Relaxed structures: HgCrF6

In HgCrF6, every Cr atom was replaced by V, W or Pb. Each began in the structure of HgCrF6, and the atoms and the lattice relaxed within its symmetry.

HgCrF6 (R-3), spin-polarized, relaxed in r2SCAN (VASP):
{"group": "R-3", "cell": {"a": 5.07, "c": 14.316}, "sites": [["Cr", "3b", 0, 0, 0.5], ["F", "18f", 0.0229, 0.7166, 0.4259], ["Hg", "3a", 0, 0, 0]]}

HgCrF6 (R-3), spin-polarized, relaxed in PBEsol (VASP):
{"group": "R-3", "cell": {"a": 5.128, "c": 14.273}, "sites": [["Cr", "3b", 0, 0, 0.5], ["F", "18f", 0.0153, 0.2981, 0.4259], ["Hg", "3a", 0, 0, 0]]}

HgWF6 (R-3m), relaxed in PBEsol (VASP):
{"group": "R-3m", "cell": {"a": 5.952, "c": 16.963}, "sites": [["F", "18h", 0.0395, 0.5197, 0.1035], ["Hg", "3a", 0, 0, 0], ["W", "3b", 0, 0, 0.5]]}

HgPbF6 (R-3), relaxed in r2SCAN (VASP):
{"group": "R-3", "cell": {"a": 5.26, "c": 15.897}, "sites": [["F", "18f", 0.0059, 0.6831, 0.4223], ["Hg", "3a", 0, 0, 0], ["Pb", "3b", 0, 0, 0.5]]}

HgPbF6 (R-3), relaxed in PBEsol (VASP):
{"group": "R-3", "cell": {"a": 5.382, "c": 15.608}, "sites": [["F", "18f", 0.0035, 0.3171, 0.5786], ["Hg", "3a", 0, 0, 0], ["Pb", "3b", 0, 0, 0.5]]}

HgPbF6 (R-3), held on the lattice of HgCrF6, relaxed in r2SCAN (VASP):
{"group": "R-3", "cell": {"a": 5.072, "c": 14.316}, "sites": [["F", "18f", 0.0247, 0.6394, 0.9146], ["Hg", "3a", 0, 0, 0], ["Pb", "3b", 0, 0, 0.5]]}

HgPbF6 (R-3), held on the lattice of HgCrF6, relaxed in PBEsol (VASP):
{"group": "R-3", "cell": {"a": 5.13, "c": 14.28}, "sites": [["F", "18f", 0.0219, 0.3808, 0.9147], ["Hg", "3a", 0, 0, 0], ["Pb", "3b", 0, 0, 0.5]]}
